Computed properties of YFe2Al2 (I4/mmm)

YFe2Al2 was modelled from YFe2Ga2 (I4/mmm) by replacing Ga by Al.

Method
The geometry is from PBEsol (VASP, 520 eV cutoff) under symmetry constraints. Values from the hybrid HSE06 (our DFT code) follow a separate relaxation.

Computing times, on virtual CPUs of a shared AMD EPYC server
Method | k-points | One run
PBEsol (VASP) | 9×9×9 | not given
MS-PBEl (VASP) | 9×9×9 | not given
r2SCAN+rVV10 (our DFT code) | 9×9×9 | 41 s on 4 CPUs
HSE06 (our DFT code) | 7×7×7 | 41 s on 6 CPUs
HSE12 (our DFT code) | 7×7×7 | 43 s on 6 CPUs
PBEsol+DMFT (w2dynamics) | 12×12×12 | not given
One run is the wall time to compute the 5-atom cell from scratch, at fixed geometry with those k-points, plus any analysis of its bands, orbitals and charges, which differs between methods. DMFT's k-points and times are for primitive cells, which can have fewer atoms, and one run covers its bands and all the iterations of its loop.

A machine-learned potential finds that this structure, once disturbed, distorts and gains at least 11 meV per atom. The anisotropy is the energy with the spins across an axis, as a mean over such directions, less that with them along it. Here that axis is the crystal's main axis of symmetry. It is the spin-orbit part alone, with no dipolar or shape energy, for a perfectly ordered crystal at 0 K, from the magnetic force theorem on a finer k-mesh than the one listed (in the first method, 17×17×17). In tests on 17 metals, PBEsol gave the measured sign for 16, but came within a factor of two for only 10. HSE06 tends to make a metal's bands too wide and its moments too large, so a GGA is often nearer to measurement. Bulk YFe2Al2 was computed with parallel spins. At its relaxed geometry under PBEsol, the lower of two antiparallel starts ends within 15 meV per magnetic atom, so the true order is left open.

Structure
{"space_group": "I4/mmm (No. 139)", "abc_angstrom": [3.788, 3.788, 11.396], "angles": [90, 90, 90], "sites": [["Fe", "4d", 0, 0.5, 0.25], ["Al", "4e", 0, 0, 0.383], ["Y", "2a", 0, 0, 0]]}

Properties
Method | Formation energy (eV/atom) | Spin moment per atom (μB) | Volume per atom (Å³) | Magnetocrystalline anisotropy (positive for an easy axis), in meV/atom
PBEsol | −0.191 | 0.73 | 16.36 | 0.140
HSE06 | n/a | 1.09 | n/a | n/a

It has no band gap in PBEsol. It has none in HSE06 or HSE12 either. r2SCAN+rVV10 in our DFT code disagrees on the magnetocrystalline anisotropy (positive for an easy axis), giving 0.040 meV/atom. Dynamical mean-field theory (PBEsol+DMFT in w2dynamics; U = 6.6 eV and J = 0.82 eV on Fe d) describes the paramagnet at 600 K. Such results depend on U and J. The paramagnet is a bad metal, in which d electrons of Fe scatter too strongly to form quasiparticles, so it has no mass enhancement. It has unscreened d moments of up to 1.7 μB.

Stability
At 0 K, PBEsol finds almost no stiffness against one strain.